Relaxed structures: Nb4VRu

In Nb4VRu, every Nb atom was replaced by Mo, Hf or W. Each began in the structure of Nb4VRu, and the atoms and the lattice relaxed within its symmetry.

Nb4VRu (P4/mmm), relaxed in optPBE-vdW (VASP):
{"group": "P4/mmm", "cell": {"a": 3.214, "c": 9.698}, "sites": [["Nb", "2g", 0, 0, 0.3362], ["Nb", "2h", 0.5, 0.5, 0.1601], ["Ru", "1d", 0.5, 0.5, 0.5], ["V", "1a", 0, 0, 0]]}

Mo4VRu (P4/mmm), relaxed in PBEsol (our DFT code):
{"group": "P4/mmm", "cell": {"a": 3.075, "c": 9.301}, "sites": [["Mo", "2g", 0, 0, 0.3253], ["Mo", "2h", 0.5, 0.5, 0.1632], ["Ru", "1d", 0.5, 0.5, 0.5], ["V", "1a", 0, 0, 0]]}

Mo4VRu (P4/mmm), relaxed in optPBE-vdW (VASP):
{"group": "P4/mmm", "cell": {"a": 3.115, "c": 9.429}, "sites": [["Mo", "2g", 0, 0, 0.325], ["Mo", "2h", 0.5, 0.5, 0.1631], ["Ru", "1d", 0.5, 0.5, 0.5], ["V", "1a", 0, 0, 0]]}

Hf4VRu (P4/mmm), spin-polarized, not the ground state, unstable to distortion according to a learned potential, relaxed in PBEsol (our DFT code):
{"group": "P4/mmm", "cell": {"a": 3.238, "c": 10.508}, "sites": [["Hf", "2g", 0, 0, 0.3495], ["Hf", "2h", 0.5, 0.5, 0.156], ["Ru", "1d", 0.5, 0.5, 0.5], ["V", "1a", 0, 0, 0]]}

Hf4VRu (P4/mmm), spin-polarized, not the ground state, unstable to distortion according to a learned potential, relaxed in optPBE-vdW (VASP):
{"group": "P4/mmm", "cell": {"a": 3.282, "c": 10.67}, "sites": [["Hf", "2g", 0, 0, 0.3499], ["Hf", "2h", 0.5, 0.5, 0.1565], ["Ru", "1d", 0.5, 0.5, 0.5], ["V", "1a", 0, 0, 0]]}

W4VRu (P4/mmm), relaxed in PBEsol (our DFT code):
{"group": "P4/mmm", "cell": {"a": 3.095, "c": 9.339}, "sites": [["Ru", "1d", 0.5, 0.5, 0.5], ["V", "1a", 0, 0, 0], ["W", "2g", 0, 0, 0.3266], ["W", "2h", 0.5, 0.5, 0.1626]]}

W4VRu (P4/mmm), relaxed in optPBE-vdW (VASP):
{"group": "P4/mmm", "cell": {"a": 3.134, "c": 9.459}, "sites": [["Ru", "1d", 0.5, 0.5, 0.5], ["V", "1a", 0, 0, 0], ["W", "2g", 0, 0, 0.3262], ["W", "2h", 0.5, 0.5, 0.1626]]}

Mo4VRu (P4/mmm), held on the lattice of Nb4VRu, relaxed in r2SCAN (our DFT code):
{"group": "P4/mmm", "cell": {"a": 3.199, "c": 9.656}, "sites": [["Mo", "2g", 0, 0, 0.3246], ["Mo", "2h", 0.5, 0.5, 0.166], ["Ru", "1d", 0.5, 0.5, 0.5], ["V", "1a", 0, 0, 0]]}

Mo4VRu (P4/mmm), held on the lattice of Nb4VRu, relaxed in PBEsol (our DFT code):
{"group": "P4/mmm", "cell": {"a": 3.173, "c": 9.578}, "sites": [["Mo", "2g", 0, 0, 0.3246], ["Mo", "2h", 0.5, 0.5, 0.1653], ["Ru", "1d", 0.5, 0.5, 0.5], ["V", "1a", 0, 0, 0]]}

Mo4VRu (P4/mmm), held on the lattice of Nb4VRu, relaxed in optPBE-vdW (VASP):
{"group": "P4/mmm", "cell": {"a": 3.214, "c": 9.698}, "sites": [["Mo", "2g", 0, 0, 0.324], ["Mo", "2h", 0.5, 0.5, 0.1651], ["Ru", "1d", 0.5, 0.5, 0.5], ["V", "1a", 0, 0, 0]]}
